Relaxed structures: CsKAgInCl6

In CsKAgInCl6, every In atom was replaced by Ga, Sb or Au. Each began in the structure of CsKAgInCl6, and the atoms and the lattice relaxed within its symmetry.

CsKAgGaCl6 (P42/mmc), held on the lattice of CsKAgInCl6, relaxed in PBEsol (GPAW):
{"group": "P4_2/mmc", "cell": {"a": 7.344, "c": 10.292}, "sites": [["Ag", "2e", 0, 0, 0.25], ["Cl", "2a", 0, 0, 0], ["Cl", "2b", 0.5, 0.5, 0], ["Cl", "8n", 0.2736, 0.2736, 0.25], ["Cs", "2c", 0, 0.5, 0], ["Ga", "2f", 0.5, 0.5, 0.25], ["K", "2d", 0, 0.5, 0.5]]}
